Relaxed structures: Hf2Zr3N5

One point defect at a time was put into Hf2Zr3N5: N vacancy (next to 1 Hf and 5 Zr); Zr vacancy (site 1 of 2); Hf vacancy. The perfect cell has 50 atoms. Its lattice was held, and the atoms relaxed.

A neutral N vacancy (next to 1 Hf and 5 Zr) in Hf2Zr3N5 (I4/mmm), 50-atom cell, relaxed in r2SCAN:
{"group": "I4", "cell": {"a": 7.213, "c": 22.812}, "sites": [["Hf", "2a", 0, 0, 0.0998], ["Hf", "2a", 0, 0, 0.5008], ["Hf", "8c", 0.0989, 0.2998, 0.5999], ["Hf", "8c", 0.1036, 0.3038, 0.9988], ["N", "2a", 0, 0, 0.0017], ["N", "2a", 0, 0, 0.1972], ["N", "2a", 0, 0, 0.5989], ["N", "2a", 0, 0, 0.8006], ["N", "8c", 0.0986, 0.2977, 0.9006], ["N", "8c", 0.1004, 0.2999, 0.6984], ["N", "8c", 0.1005, 0.2996, 0.0987], ["N", "8c", 0.1029, 0.3026, 0.3001], ["N", "8c", 0.1034, 0.3041, 0.5025], ["Zr", "2a", 0, 0, 0.2966], ["Zr", "2a", 0, 0, 0.7004], ["Zr", "2a", 0, 0, 0.9005], ["Zr", "8c", 0.0989, 0.3025, 0.4004], ["Zr", "8c", 0.0991, 0.3002, 0.2009], ["Zr", "8c", 0.1024, 0.303, 0.8003]]}

A neutral N vacancy (next to 1 Hf and 5 Zr) in Hf2Zr3N5 (I4/mmm), 50-atom cell, relaxed in PBEsol:
{"group": "I4", "cell": {"a": 7.167, "c": 22.656}, "sites": [["Hf", "2a", 0, 0, 0.1001], ["Hf", "2a", 0, 0, 0.5021], ["Hf", "8c", 0.0995, 0.3004, 0.5998], ["Hf", "8c", 0.1013, 0.3025, 0.9993], ["N", "2a", 0, 0, 0.0014], ["N", "2a", 0, 0, 0.1981], ["N", "2a", 0, 0, 0.5991], ["N", "2a", 0, 0, 0.8002], ["N", "8c", 0.1007, 0.2995, 0.9007], ["N", "8c", 0.1008, 0.3002, 0.6987], ["N", "8c", 0.1009, 0.3, 0.0991], ["N", "8c", 0.1019, 0.3007, 0.3001], ["N", "8c", 0.102, 0.3014, 0.5016], ["Zr", "2a", 0, 0, 0.2964], ["Zr", "2a", 0, 0, 0.7], ["Zr", "2a", 0, 0, 0.9003], ["Zr", "8c", 0.0995, 0.3005, 0.2006], ["Zr", "8c", 0.101, 0.3022, 0.8002], ["Zr", "8c", 0.1017, 0.3058, 0.4002]]}

A neutral Zr vacancy (site 1 of 2) in Hf2Zr3N5 (I4/mmm), 50-atom cell, relaxed in r2SCAN:
{"group": "I4", "cell": {"a": 7.213, "c": 22.812}, "sites": [["Hf", "2a", 0, 0, 0.1011], ["Hf", "2a", 0, 0, 0.4976], ["Hf", "8c", 0.0954, 0.2939, 0.6025], ["Hf", "8c", 0.1014, 0.3007, 0.0003], ["N", "2a", 0, 0, 0.0032], ["N", "2a", 0, 0, 0.1987], ["N", "2a", 0, 0, 0.3995], ["N", "2a", 0, 0, 0.5956], ["N", "2a", 0, 0, 0.8037], ["N", "8c", 0.0992, 0.2993, 0.2993], ["N", "8c", 0.0995, 0.2992, 0.0992], ["N", "8c", 0.0995, 0.2996, 0.9009], ["N", "8c", 0.1, 0.2999, 0.502], ["N", "8c", 0.1017, 0.3129, 0.6985], ["Zr", "2a", 0, 0, 0.2992], ["Zr", "2a", 0, 0, 0.9025], ["Zr", "8c", 0.0963, 0.2944, 0.7979], ["Zr", "8c", 0.1009, 0.3004, 0.3991], ["Zr", "8c", 0.1169, 0.3047, 0.2001]]}

A neutral Zr vacancy (site 1 of 2) in Hf2Zr3N5 (I4/mmm), 50-atom cell, relaxed in PBEsol:
{"group": "I4", "cell": {"a": 7.167, "c": 22.656}, "sites": [["Hf", "2a", 0, 0, 0.101], ["Hf", "2a", 0, 0, 0.4979], ["Hf", "8c", 0.0962, 0.2947, 0.6023], ["Hf", "8c", 0.1011, 0.3007, 0.0004], ["N", "2a", 0, 0, 0.0027], ["N", "2a", 0, 0, 0.1989], ["N", "2a", 0, 0, 0.3996], ["N", "2a", 0, 0, 0.5962], ["N", "2a", 0, 0, 0.8032], ["N", "8c", 0.0995, 0.2997, 0.2993], ["N", "8c", 0.0997, 0.2996, 0.9007], ["N", "8c", 0.0997, 0.2996, 0.0995], ["N", "8c", 0.1, 0.2997, 0.5016], ["N", "8c", 0.1012, 0.3117, 0.6988], ["Zr", "2a", 0, 0, 0.2993], ["Zr", "2a", 0, 0, 0.9022], ["Zr", "8c", 0.0969, 0.2951, 0.7981], ["Zr", "8c", 0.1008, 0.3005, 0.3991], ["Zr", "8c", 0.1153, 0.304, 0.2001]]}

A neutral Hf vacancy in Hf2Zr3N5 (I4/mmm), 50-atom cell, relaxed in r2SCAN:
{"group": "I4", "cell": {"a": 7.213, "c": 22.812}, "sites": [["Hf", "2a", 0, 0, 0.0993], ["Hf", "8c", 0.0949, 0.2934, 0.5983], ["Hf", "8c", 0.1172, 0.3054, 0.9998], ["N", "2a", 0, 0, 0.0013], ["N", "2a", 0, 0, 0.1967], ["N", "2a", 0, 0, 0.3967], ["N", "2a", 0, 0, 0.6024], ["N", "2a", 0, 0, 0.802], ["N", "8c", 0.0991, 0.2988, 0.9021], ["N", "8c", 0.0997, 0.2996, 0.3004], ["N", "8c", 0.0999, 0.2997, 0.6982], ["N", "8c", 0.1, 0.2987, 0.098], ["N", "8c", 0.103, 0.3161, 0.5015], ["Zr", "2a", 0, 0, 0.2972], ["Zr", "2a", 0, 0, 0.7026], ["Zr", "2a", 0, 0, 0.9008], ["Zr", "8c", 0.0956, 0.2937, 0.4017], ["Zr", "8c", 0.101, 0.3005, 0.1994], ["Zr", "8c", 0.1011, 0.3005, 0.8009]]}

A neutral Hf vacancy in Hf2Zr3N5 (I4/mmm), 50-atom cell, relaxed in PBEsol:
{"group": "I4", "cell": {"a": 7.167, "c": 22.656}, "sites": [["Hf", "2a", 0, 0, 0.0994], ["Hf", "8c", 0.0957, 0.2942, 0.5984], ["Hf", "8c", 0.116, 0.3047, 0.9998], ["N", "2a", 0, 0, 0.0011], ["N", "2a", 0, 0, 0.1972], ["N", "2a", 0, 0, 0.397], ["N", "2a", 0, 0, 0.6021], ["N", "2a", 0, 0, 0.8017], ["N", "8c", 0.0995, 0.2993, 0.9018], ["N", "8c", 0.0997, 0.2996, 0.3004], ["N", "8c", 0.0999, 0.2996, 0.6986], ["N", "8c", 0.1001, 0.2992, 0.0983], ["N", "8c", 0.1024, 0.3145, 0.5012], ["Zr", "2a", 0, 0, 0.2976], ["Zr", "2a", 0, 0, 0.7023], ["Zr", "2a", 0, 0, 0.9008], ["Zr", "8c", 0.0963, 0.2946, 0.4016], ["Zr", "8c", 0.1008, 0.3005, 0.1994], ["Zr", "8c", 0.1009, 0.3005, 0.8008]]}
